Relaxed structures: Au3In2Sb

Films of Au3In2Sb with (010) faces were cut to different thicknesses. Each has the bulk's composition, and bare surfaces. Indices refer to the conventional cell of the ordered crystal (Cmcm). The in-plane lattice was held at the bulk's, and all atoms relaxed.

Au3In2Sb (Cmcm), relaxed in PBEsol:
{"group": "Cmcm", "cell": {"a": 12.958, "b": 7.429, "c": 5.55}, "sites": [["Au", "4a", 0, 0, 0], ["Au", "8e", 0.1663, 0.5, 0], ["In", "8g", 0.1688, 0.163, 0.75], ["Sb", "4c", 0, 0.3275, 0.25]]}

The (010) surface of Au3In2Sb (Cmcm), 3.7 Å film, relaxed in r2SCAN:
12
Lattice="5.6047 0 0 0 13.0376 0 0 0 15.566" pbc="T T F"
Sb 4.204 0 6.692
In 4.204 4.301 7.051
In 4.204 8.736 7.051
Au 0 2.044 7.783
Au 2.802 2.044 7.783
Au 0 6.519 7.783
Au 2.802 6.519 7.783
Au 0 10.994 7.783
Au 2.802 10.994 7.783
In 1.401 4.301 8.515
In 1.401 8.736 8.515
Sb 1.401 0 8.874

The (010) surface of Au3In2Sb (Cmcm), 3.7 Å film, relaxed in PBEsol:
12
Lattice="5.5503 0 0 0 12.9573 0 0 0 15.566" pbc="T T F"
Sb 4.163 0 6.693
In 4.163 4.277 7.035
In 4.163 8.68 7.035
Au 0 2.037 7.783
Au 2.775 2.037 7.783
Au 0 6.479 7.783
Au 2.775 6.479 7.783
Au 0 10.92 7.783
Au 2.775 10.92 7.783
In 1.388 4.277 8.531
In 1.388 8.68 8.531
Sb 1.388 0 8.873

The (010) surface of Au3In2Sb (Cmcm), 7.4 Å film, relaxed in r2SCAN:
24
Lattice="5.6047 0 0 0 13.0376 0 0 0 19.2805" pbc="T T F"
Sb 4.204 0 6.438
In 4.204 4.389 6.933
In 4.204 8.649 6.933
Au 2.829 2.107 7.733
Au 5.578 2.107 7.733
Au 2.829 10.93 7.733
Au 5.578 10.93 7.733
Au 0.036 6.519 8.04
Au 2.767 6.519 8.04
Sb 1.401 0 8.749
In 1.401 4.181 8.938
In 1.401 8.857 8.938
In 4.204 2.338 10.343
In 4.204 10.7 10.343
Sb 4.204 6.519 10.531
Au 2.838 0 11.24
Au 5.569 0 11.24
Au 0.026 4.412 11.548
Au 2.776 4.412 11.548
Au 0.026 8.626 11.548
Au 2.776 8.626 11.548
In 1.401 2.13 12.348
In 1.401 10.907 12.348
Sb 1.401 6.519 12.843

The (010) surface of Au3In2Sb (Cmcm), 7.4 Å film, relaxed in PBEsol:
24
Lattice="5.5503 0 0 0 12.9573 0 0 0 19.2805" pbc="T T F"
Sb 4.163 0 6.473
In 4.163 4.335 6.964
In 4.163 8.622 6.964
Au 2.789 2.079 7.736
Au 5.536 2.079 7.736
Au 2.789 10.879 7.736
Au 5.536 10.879 7.736
Au 0.037 6.479 7.963
Au 2.738 6.479 7.963
Sb 1.388 0 8.839
In 1.388 4.172 8.955
In 1.388 8.785 8.955
In 4.163 2.307 10.325
In 4.163 10.651 10.325
Sb 4.163 6.479 10.441
Au 2.812 0 11.317
Au 5.513 0 11.317
Au 0.014 4.4 11.545
Au 2.761 4.4 11.545
Au 0.014 8.557 11.545
Au 2.761 8.557 11.545
In 1.388 2.143 12.317
In 1.388 10.814 12.317
Sb 1.388 6.479 12.807

The (010) surface of Au3In2Sb (Cmcm), 11.1 Å film, relaxed in r2SCAN:
36
Lattice="5.6047 0 0 0 13.0376 0 0 0 22.995" pbc="T T F"
Sb 4.204 0 6.56
In 4.204 4.305 6.842
In 4.204 8.732 6.842
Au 0.048 6.519 7.769
Au 2.754 6.519 7.769
Au 2.807 2.084 7.852
Au 5.6 2.084 7.852
Au 2.807 10.954 7.852
Au 5.6 10.954 7.852
In 1.401 4.275 8.936
In 1.401 8.762 8.936
Sb 1.401 0 9.044
Sb 4.204 6.519 10.197
In 4.204 2.241 10.37
In 4.204 10.797 10.37
Au 0 0 11.498
Au 2.802 0 11.498
Au 0 4.396 11.498
Au 2.802 4.396 11.498
Au 0 8.641 11.498
Au 2.802 8.641 11.498
In 1.401 2.241 12.625
In 1.401 10.797 12.625
Sb 1.401 6.519 12.798
Sb 4.204 0 13.951
In 4.204 4.275 14.059
In 4.204 8.762 14.059
Au 0.004 2.084 15.143
Au 2.798 2.084 15.143
Au 0.004 10.954 15.143
Au 2.798 10.954 15.143
Au 2.851 6.519 15.226
Au 5.556 6.519 15.226
In 1.401 4.305 16.153
In 1.401 8.732 16.153
Sb 1.401 0 16.435

The (010) surface of Au3In2Sb (Cmcm), 11.1 Å film, relaxed in PBEsol:
36
Lattice="5.5503 0 0 0 12.9573 0 0 0 22.995" pbc="T T F"
Sb 4.163 0 6.606
In 4.163 4.284 6.873
In 4.163 8.673 6.873
Au 0.045 6.479 7.783
Au 2.73 6.479 7.783
Au 0.002 2.076 7.852
Au 2.774 2.076 7.852
Au 0.002 10.882 7.852
Au 2.774 10.882 7.852
Sb 1.388 0 9.048
In 1.388 4.257 8.964
In 1.388 8.701 8.964
Sb 4.163 6.479 10.214
In 4.163 2.219 10.358
In 4.163 10.738 10.358
Au 0 0 11.498
Au 2.775 0 11.498
Au 0 4.367 11.498
Au 2.775 4.367 11.498
Au 0 8.59 11.498
Au 2.775 8.59 11.498
In 1.388 2.219 12.637
In 1.388 10.738 12.637
Sb 1.388 6.479 12.781
Sb 4.163 0 13.947
In 4.163 4.257 14.031
In 4.163 8.701 14.031
Au 2.777 2.076 15.143
Au 5.549 2.076 15.143
Au 2.777 10.882 15.143
Au 5.549 10.882 15.143
Au 2.82 6.479 15.212
Au 5.505 6.479 15.212
In 1.388 4.284 16.122
In 1.388 8.673 16.122
Sb 1.388 0 16.389
